Relaxed structures: TiIrRh

In TiIrRh, a fraction x of the Ir atoms was replaced by Co. Every composition used one cell of 24 atoms with 8 of these sites, and the atoms and the lattice relaxed.

TiIrRh (P2/c), relaxed in PBEsol:
{"group": "P2/c", "cell": {"a": 5.362, "b": 7.722, "c": 8.511, "beta": 105.16}, "sites": [["Ir", "2e", 0, 0.1254, 0.75], ["Ir", "2f", 0.5, 0.1237, 0.75], ["Ir", "4g", 0.3258, 0.1248, 0.426], ["Rh", "2e", 0, 0.3753, 0.25], ["Rh", "2f", 0.5, 0.3738, 0.25], ["Rh", "4g", 0.3248, 0.3745, 0.9251], ["Ti", "4g", 0.1824, 0.1271, 0.0998], ["Ti", "4g", 0.1879, 0.3769, 0.6037]]}

TiIrRh (P2/c), relaxed in r2SCAN:
{"group": "P2/c", "cell": {"a": 5.387, "b": 7.762, "c": 8.553, "beta": 104.83}, "sites": [["Ir", "2e", 0, 0.1256, 0.75], ["Ir", "2f", 0.5, 0.1236, 0.75], ["Ir", "4g", 0.3239, 0.1245, 0.4271], ["Rh", "2e", 0, 0.3756, 0.25], ["Rh", "2f", 0.5, 0.3739, 0.25], ["Rh", "4g", 0.3228, 0.3743, 0.9262], ["Ti", "4g", 0.1835, 0.1268, 0.1004], ["Ti", "4g", 0.1894, 0.3765, 0.6042]]}

Ti8CoIr7Rh8 (P2), relaxed in r2SCAN:
{"group": "P2", "cell": {"a": 5.348, "b": 7.738, "c": 8.558, "beta": 104.83}, "sites": [["Co", "1b", 0, 0.2512, 0.5], ["Ir", "1a", 0, 0.5019, 0], ["Ir", "1c", 0.5, 0.4986, 0], ["Ir", "1d", 0.5, 0.2512, 0.5], ["Ir", "2e", 0.3187, 0.4955, 0.6754], ["Ir", "2e", 0.3219, 0.2504, 0.1785], ["Rh", "1a", 0, 0.998, 0], ["Rh", "1b", 0, 0.7506, 0.5], ["Rh", "1c", 0.5, 0.0007, 0], ["Rh", "1d", 0.5, 0.7493, 0.5], ["Rh", "2e", 0.316, 0.0048, 0.6744], ["Rh", "2e", 0.3243, 0.7493, 0.1782], ["Ti", "2e", 0.1801, 0.499, 0.3524], ["Ti", "2e", 0.1833, 0.2479, 0.8511], ["Ti", "2e", 0.1866, 0.001, 0.3559], ["Ti", "2e", 0.189, 0.7514, 0.8544]]}

Ti2CoIrRh2 (P2/c), relaxed in r2SCAN:
{"group": "P2/c", "cell": {"a": 5.355, "b": 7.651, "c": 8.335, "beta": 104.98}, "sites": [["Co", "4g", 0.3347, 0.1202, 0.4273], ["Ir", "2e", 0, 0.1174, 0.75], ["Ir", "2f", 0.5, 0.1162, 0.75], ["Rh", "2e", 0, 0.368, 0.25], ["Rh", "2f", 0.5, 0.3672, 0.25], ["Rh", "4g", 0.3225, 0.3725, 0.924], ["Ti", "4g", 0.1908, 0.1232, 0.1008], ["Ti", "4g", 0.1938, 0.3707, 0.5988]]}

Ti4Co3IrRh4 (P2/c), relaxed in r2SCAN:
{"group": "P2/c", "cell": {"a": 5.256, "b": 7.589, "c": 8.331, "beta": 104.74}, "sites": [["Co", "2e", 0, 0.1196, 0.75], ["Co", "4g", 0.3284, 0.1166, 0.4274], ["Ir", "2f", 0.5, 0.1168, 0.75], ["Rh", "2e", 0, 0.3687, 0.25], ["Rh", "2f", 0.5, 0.3671, 0.25], ["Rh", "4g", 0.3161, 0.3678, 0.925], ["Ti", "4g", 0.1822, 0.1184, 0.1045], ["Ti", "4g", 0.19, 0.3672, 0.6008]]}

TiCoRh (P2/c), spin-polarized, relaxed in r2SCAN (doubtful):
{"group": "P2/c", "cell": {"a": 5.21, "b": 7.991, "c": 7.852, "beta": 99.15}, "sites": [["Co", "2e", 0, 0.1212, 0.75], ["Co", "2f", 0.5, 0.1122, 0.75], ["Co", "4g", 0.3176, 0.1228, 0.4386], ["Rh", "2e", 0, 0.3721, 0.25], ["Rh", "2f", 0.5, 0.3504, 0.25], ["Rh", "4g", 0.3028, 0.3708, 0.9165], ["Ti", "4g", 0.1918, 0.1229, 0.1004], ["Ti", "4g", 0.2044, 0.3731, 0.5962]]}
